RuMnTe4 (P2/m)

This crystal was built from IrMnTe4 (P2/m) by replacing Ir by Ru.

The geometry is from r2SCAN+rVV10 (our DFT code, 500 eV cutoff) under symmetry constraints. Single-point runs followed with the hybrid HSE06 (our DFT code) and LDA (VASP). Values from rVV10 (our DFT code) follow a separate relaxation.

Computing times, on virtual CPUs of a shared AMD EPYC server
Method | k-points | One run
r2SCAN+rVV10 (our DFT code) | 7×10×6 | 1.9 min on 2 CPUs
rVV10 (our DFT code) | 7×10×6 | 82 s on 2 CPUs
LDA (VASP) | 7×10×6 | not given
r2SCAN+SOC (VASP) | 7×10×6 | not given
HSE06 (our DFT code) | 6×8×5 | 79 s on 8 CPUs
PBEsol+DMFT (w2dynamics) | 10×6×6 | not given
One run is the wall time to compute the 6-atom cell from scratch, at fixed geometry with those k-points, plus any analysis of its bands, orbitals and charges, which differs between methods. DMFT's k-points and times are for primitive cells, which can have fewer atoms, and one run covers its bands and all the iterations of its loop.

A machine-learned potential finds that this structure, once disturbed, distorts and gains at least 46 meV per atom. r2SCAN+rVV10 tends to overstate a metal's moments. The formation energy's elemental references include antiferromagnetic fcc Mn. HSE06 tends to make a metal's bands too wide and its moments too large, so a GGA is often nearer to measurement. The density of states is a broadened average over interpolated bands, and can be 20% or more from the value at the Fermi level itself. Bulk RuMnTe4 was computed with parallel spins. At its relaxed geometry under rVV10, the lower of two antiparallel starts ends within 15 meV per magnetic atom, so the true order is left open.

Monoclinic, P2/m (No. 10), with a = 5.820 Å, b = 3.895 Å, c = 6.610 Å, β = 90.5°
Mn 1a (0, 0, 0)
Te 2m (0.256, 0, 0.655), 2n (0.255, 1/2, 0.170)
Ru 1f (0, 1/2, 1/2)

Formation energy (eV/atom): r2SCAN+rVV10 gives −0.277, rVV10 gives −0.116
Spin moment per atom (μB): r2SCAN+rVV10 gives 0.52, HSE06 gives 0.50, rVV10 gives 0.48, LDA gives 0.48
Volume per atom (Å³): r2SCAN+rVV10 gives 24.97, rVV10 gives 25.97
Bulk modulus (GPa): rVV10 gives 44
Density of states at E_F (states/eV per atom): r2SCAN+rVV10 gives 0.60, HSE06 gives 0.44, rVV10 gives 0.67, LDA gives 0.67
Shear modulus (GPa): rVV10 gives 18

It has no band gap in r2SCAN+rVV10, and the states at the Fermi level are mainly Te p and Ru d. It has none in HSE06 either. r2SCAN-L in the program VASP has no result, as it failed a test of convergence. Dynamical mean-field theory (PBEsol+DMFT in w2dynamics; U = 6 eV and J = 0.76 eV on Mn d; U = 4.7 eV and J = 0.62 eV on Ru d; a static U of 2 eV on Te p) describes the paramagnet at 600 K. Such results depend on U and J, and some true Mott insulators stay metals. The paramagnet is a metal whose carriers scatter strongly off the large moments of Mn, so no mass enhancement is given. It has unscreened d moments of up to 3.3 μB.

At 0 K, r2SCAN+rVV10 finds no imaginary vibration at the zone centre.